Relaxed structures: ScRh3C

In ScRh3C, every Rh atom was replaced by Co or Ir. Each began in the structure of ScRh3C, and the atoms and the lattice relaxed within its symmetry.

ScRh3C (Pm-3m), relaxed in GAM (VASP):
{"group": "Pm-3m", "cell": {"a": 4.089}, "sites": [["C", "1b", 0.5, 0.5, 0.5], ["Rh", "3c", 0, 0.5, 0.5], ["Sc", "1a", 0, 0, 0]]}

ScRh3C (Pm-3m), relaxed in LDA (GPAW):
{"group": "Pm-3m", "cell": {"a": 4.021}, "sites": [["C", "1b", 0.5, 0.5, 0.5], ["Rh", "3c", 0, 0.5, 0.5], ["Sc", "1a", 0, 0, 0]]}

ScCo3C (Pm-3m), relaxed in r2SCAN (VASP):
{"group": "Pm-3m", "cell": {"a": 3.781}, "sites": [["C", "1b", 0.5, 0.5, 0.5], ["Co", "3c", 0, 0.5, 0.5], ["Sc", "1a", 0, 0, 0]]}

ScCo3C (Pm-3m), relaxed in GAM (VASP):
{"group": "Pm-3m", "cell": {"a": 3.797}, "sites": [["C", "1b", 0.5, 0.5, 0.5], ["Co", "3c", 0, 0.5, 0.5], ["Sc", "1a", 0, 0, 0]]}

ScCo3C (Pm-3m), relaxed in LDA (GPAW):
{"group": "Pm-3m", "cell": {"a": 3.731}, "sites": [["C", "1b", 0.5, 0.5, 0.5], ["Co", "3c", 0, 0.5, 0.5], ["Sc", "1a", 0, 0, 0]]}

ScIr3C (Pm-3m), unstable to distortion according to a learned potential, relaxed in r2SCAN (VASP):
{"group": "Pm-3m", "cell": {"a": 4.12}, "sites": [["C", "1b", 0.5, 0.5, 0.5], ["Ir", "3c", 0, 0.5, 0.5], ["Sc", "1a", 0, 0, 0]]}

ScIr3C (Pm-3m), unstable to distortion according to a learned potential, relaxed in PBEsol (VASP):
{"group": "Pm-3m", "cell": {"a": 4.096}, "sites": [["C", "1b", 0.5, 0.5, 0.5], ["Ir", "3c", 0, 0.5, 0.5], ["Sc", "1a", 0, 0, 0]]}

ScIr3C (Pm-3m), unstable to distortion according to a learned potential, relaxed in GAM (VASP):
{"group": "Pm-3m", "cell": {"a": 4.096}, "sites": [["C", "1b", 0.5, 0.5, 0.5], ["Ir", "3c", 0, 0.5, 0.5], ["Sc", "1a", 0, 0, 0]]}

ScIr3C (Pm-3m), unstable to distortion according to a learned potential, relaxed in LDA (GPAW):
{"group": "Pm-3m", "cell": {"a": 4.057}, "sites": [["C", "1b", 0.5, 0.5, 0.5], ["Ir", "3c", 0, 0.5, 0.5], ["Sc", "1a", 0, 0, 0]]}

ScCo3C (Pm-3m), held on the lattice of ScRh3C, spin-polarized, relaxed in r2SCAN (VASP):
{"group": "Pm-3m", "cell": {"a": 4.074}, "sites": [["C", "1b", 0.5, 0.5, 0.5], ["Co", "3c", 0, 0.5, 0.5], ["Sc", "1a", 0, 0, 0]]}

ScCo3C (Pm-3m), held on the lattice of ScRh3C, spin-polarized, relaxed in PBEsol (VASP):
{"group": "Pm-3m", "cell": {"a": 4.047}, "sites": [["C", "1b", 0.5, 0.5, 0.5], ["Co", "3c", 0, 0.5, 0.5], ["Sc", "1a", 0, 0, 0]]}

ScCo3C (Pm-3m), held on the lattice of ScRh3C, spin-polarized, relaxed in GAM (VASP):
{"group": "Pm-3m", "cell": {"a": 4.089}, "sites": [["C", "1b", 0.5, 0.5, 0.5], ["Co", "3c", 0, 0.5, 0.5], ["Sc", "1a", 0, 0, 0]]}

ScCo3C (Pm-3m), held on the lattice of ScRh3C, spin-polarized, relaxed in LDA (GPAW) (doubtful):
{"group": "Pm-3m", "cell": {"a": 4.021}, "sites": [["C", "1b", 0.5, 0.5, 0.5], ["Co", "3c", 0, 0.5, 0.5], ["Sc", "1a", 0, 0, 0]]}
